Relaxed structures: Ta

In pure Ta at 2 GPa, every Ta atom was replaced by Al, Nb or Hf. Each began in the structure of Ta, and the atoms and the lattice relaxed at 2 GPa within its symmetry.

Ta (Im-3m), at 2 GPa, relaxed in revPBE (Quantum ESPRESSO):
{"group": "Im-3m", "cell": {"a": 3.323}, "sites": [["Ta", "2a", 0, 0, 0]]}

Ta (Im-3m), at 2 GPa, relaxed in BLYP (SIESTA):
{"group": "Im-3m", "cell": {"a": 3.34}, "sites": [["Ta", "2a", 0, 0, 0]]}

Al (Im-3m), at 2 GPa, relaxed in PBE (VASP):
{"group": "Im-3m", "cell": {"a": 3.206}, "sites": [["Al", "2a", 0, 0, 0]]}

Al (Im-3m), at 2 GPa, relaxed in r2SCAN (VASP):
{"group": "Im-3m", "cell": {"a": 3.158}, "sites": [["Al", "2a", 0, 0, 0]]}

Al (Im-3m), at 2 GPa, relaxed in BLYP (SIESTA):
{"group": "Im-3m", "cell": {"a": 3.299}, "sites": [["Al", "2a", 0, 0, 0]]}

Nb (Im-3m), at 2 GPa, relaxed in BLYP (SIESTA):
{"group": "Im-3m", "cell": {"a": 3.339}, "sites": [["Nb", "2a", 0, 0, 0]]}

Hf (Im-3m), at 2 GPa, relaxed in PBE (VASP):
{"group": "Im-3m", "cell": {"a": 3.518}, "sites": [["Hf", "2a", 0, 0, 0]]}

Hf (Im-3m), at 2 GPa, relaxed in revPBE (Quantum ESPRESSO):
{"group": "Im-3m", "cell": {"a": 3.548}, "sites": [["Hf", "2a", 0, 0, 0]]}

Hf (Im-3m), at 2 GPa, relaxed in r2SCAN (VASP):
{"group": "Im-3m", "cell": {"a": 3.511}, "sites": [["Hf", "2a", 0, 0, 0]]}

Hf (Im-3m), at 2 GPa, relaxed in BLYP (SIESTA):
{"group": "Im-3m", "cell": {"a": 3.548}, "sites": [["Hf", "2a", 0, 0, 0]]}
